Relaxed structures: PdTaNbSe6

Sheets with different numbers of layers were taken from layered PdTaNbSe6, stacked as in the bulk. Each sheet stands free in vacuum, and its atoms and in-plane lattice relaxed.

PdTaNbSe6 (Cm), relaxed in rVV10:
{"group": "Cm", "cell": {"a": 12.681, "b": 3.425, "c": 10.649, "beta": 116.39}, "sites": [["Nb", "2a", 0.3201, 0, 0.711], ["Pd", "2a", 0.4995, 0.5, 0.9992], ["Se", "2a", 0.0066, 0, 0.2389], ["Se", "2a", 0.1575, 0.5, 0.5385], ["Se", "2a", 0.2198, 0, 0.1269], ["Se", "2a", 0.2795, 0.5, 0.8734], ["Se", "2a", 0.3422, 0, 0.461], ["Se", "2a", 0.4944, 0.5, 0.7612], ["Ta", "2a", 0.1804, 0.5, 0.2901]]}

A sheet of PdTaNbSe6 (Cm), 1 layer, relaxed in rVV10:
9
Lattice="9.7631 -0.0094 0 -0.5967 3.3701 0 0 0 16.92" pbc="T T F"
Se 1.502 0.266 6.478
Se 4.603 0.815 7.073
Se 7.134 3.001 7.061
Nb 2.5 2.18 8.004
Pd 0.008 0.001 8.464
Ta 6.659 1.179 8.925
Se 2.029 0.359 9.882
Se 4.57 2.547 9.859
Se 7.662 3.094 10.444

A sheet of PdTaNbSe6 (Cm), 2 layers, relaxed in rVV10:
18
Lattice="9.7872 -0.0058 0 -0.5969 3.3715 0 0 0 23.1706" pbc="T T F"
Se 1.492 0.264 6.474
Se 7.15 3.004 7.039
Se 4.599 0.814 7.059
Nb 2.496 2.181 7.993
Pd 9.186 3.365 8.458
Ta 6.657 1.179 8.896
Se 4.572 2.548 9.849
Se 2.026 0.359 9.869
Se 7.65 3.093 10.418
Se 0.207 1.775 12.754
Se 6.426 1.138 13.324
Se 3.292 2.321 13.334
Nb 1.789 0.317 14.285
Pd 8.475 1.501 14.721
Ta 5.354 2.686 15.186
Se 3.863 0.684 16.123
Se 0.705 1.863 16.154
Se 6.961 1.232 16.698
